Relaxed structures: PbCdS2

Hydrostatic pressure was applied to PbCdS2. The atoms and the lattice relaxed at each pressure.

PbCdS2 (P3m1), at 1 GPa, relaxed in r2SCAN (VASP):
{"group": "P3m1", "cell": {"a": 4.161, "c": 7.811}, "sites": [["Cd", "1a", 0, 0, 0.5033], ["Pb", "1c", "2/3", "1/3", 0.0087], ["S", "1a", 0, 0, 0.8357], ["S", "1c", "2/3", "1/3", 0.4041]]}

PbCdS2 (P3m1), at 1 GPa, relaxed in PBEsol (Quantum ESPRESSO):
{"group": "P3m1", "cell": {"a": 4.13, "c": 7.703}, "sites": [["Cd", "1a", 0, 0, 0.5034], ["Pb", "1c", "2/3", "1/3", 0.0099], ["S", "1a", 0, 0, 0.8356], ["S", "1c", "2/3", "1/3", 0.4029]]}

PbCdS2 (P3m1), at 2 GPa, relaxed in r2SCAN (VASP):
{"group": "P3m1", "cell": {"a": 4.125, "c": 7.781}, "sites": [["Cd", "1a", 0, 0, 0.504], ["Pb", "1c", "2/3", "1/3", 0.0103], ["S", "1a", 0, 0, 0.8349], ["S", "1c", "2/3", "1/3", 0.4025]]}

PbCdS2 (P3m1), at 2 GPa, relaxed in PBEsol (Quantum ESPRESSO):
{"group": "P3m1", "cell": {"a": 4.093, "c": 7.683}, "sites": [["Cd", "1a", 0, 0, 0.504], ["Pb", "1c", "2/3", "1/3", 0.0115], ["S", "1a", 0, 0, 0.8348], ["S", "1c", "2/3", "1/3", 0.4015]]}

PbCdS2 (P3m1), at 3 GPa, relaxed in r2SCAN (VASP):
{"group": "P3m1", "cell": {"a": 4.091, "c": 7.759}, "sites": [["Cd", "1a", 0, 0, 0.5047], ["Pb", "1c", "2/3", "1/3", 0.0117], ["S", "1a", 0, 0, 0.8342], ["S", "1c", "2/3", "1/3", 0.4011]]}

PbCdS2 (P3m1), at 3 GPa, relaxed in PBEsol (Quantum ESPRESSO):
{"group": "P3m1", "cell": {"a": 4.057, "c": 7.667}, "sites": [["Cd", "1a", 0, 0, 0.5049], ["Pb", "1c", "2/3", "1/3", 0.0128], ["S", "1a", 0, 0, 0.834], ["S", "1c", "2/3", "1/3", 0.4]]}

PbCdS2 (P3m1), at 4 GPa, relaxed in r2SCAN (VASP):
{"group": "P3m1", "cell": {"a": 4.057, "c": 7.745}, "sites": [["Cd", "1a", 0, 0, 0.5056], ["Pb", "1c", "2/3", "1/3", 0.013], ["S", "1a", 0, 0, 0.8335], ["S", "1c", "2/3", "1/3", 0.3996]]}

PbCdS2 (P3m1), at 4 GPa, relaxed in PBEsol (Quantum ESPRESSO):
{"group": "P3m1", "cell": {"a": 4.022, "c": 7.659}, "sites": [["Cd", "1a", 0, 0, 0.5058], ["Pb", "1c", "2/3", "1/3", 0.0142], ["S", "1a", 0, 0, 0.8332], ["S", "1c", "2/3", "1/3", 0.3985]]}

PbCdS2 (P3m1), at 4 GPa, relaxed in PBE (VASP):
{"group": "P3m1", "cell": {"a": 4.105, "c": 7.714}, "sites": [["Cd", "1a", 0, 0, 0.5043], ["Pb", "1c", "2/3", "1/3", 0.0126], ["S", "1a", 0, 0, 0.8352], ["S", "1c", "2/3", "1/3", 0.3997]]}
